Relaxed structures: BiSbTe3

In a sheet of BiSbTe3, every Sb atom was replaced by Sc, V, Ga or In. Each began in the structure of BiSbTe3, and the atoms and the in-plane lattice relaxed within its symmetry.

A sheet of BiScTe3, relaxed in PBE:
5
Lattice="2.1491 3.7223 0 -4.2982 0 0 0 0 20.476" pbc="T T F"
Te 0 2.482 6.724
Sc -2.149 1.241 8.166
Te 0 0 10.005
Bi 0 2.482 12.176
Te -2.149 1.241 13.932

A sheet of BiVTe3, spin-polarized, relaxed in PBE:
5
Lattice="2.112 3.6582 0 -4.2241 0 0 0 0 20.351" pbc="T T F"
Te 0 2.439 6.942
V -2.112 1.219 8.163
Te 0 0 9.781
Bi 0 2.439 12.008
Te -2.112 1.219 13.799

A sheet of BiGaTe3, unstable to distortion according to a learned potential, relaxed in PBE:
5
Lattice="2.1123 3.6587 0 -4.2247 0 0 0 0 20.3272" pbc="T T F"
Te 0 2.439 6.702
Ga -2.112 1.22 8.049
Te 0 0 9.92
Bi 0 2.439 12.068
Te -2.112 1.22 13.895

A sheet of BiInTe3, unstable to distortion according to a learned potential, relaxed in PBE:
5
Lattice="2.1822 3.7797 0 -4.3644 0 0 0 0 20.5415" pbc="T T F"
Te 0 2.52 6.693
In -2.182 1.26 8.159
Te 0 0 10.127
Bi 0 2.52 12.219
Te -2.182 1.26 13.967

A sheet of BiVTe3, held on the lattice of BiSbTe3, spin-polarized, relaxed in PBE:
5
Lattice="2.1821 3.7795 0 -4.3642 0 0 0 0 20.4352" pbc="T T F"
Te 0 2.52 7.138
V -2.182 1.26 8.23
Te 0 0 9.828
Bi 0 2.52 11.99
Te -2.182 1.26 13.708
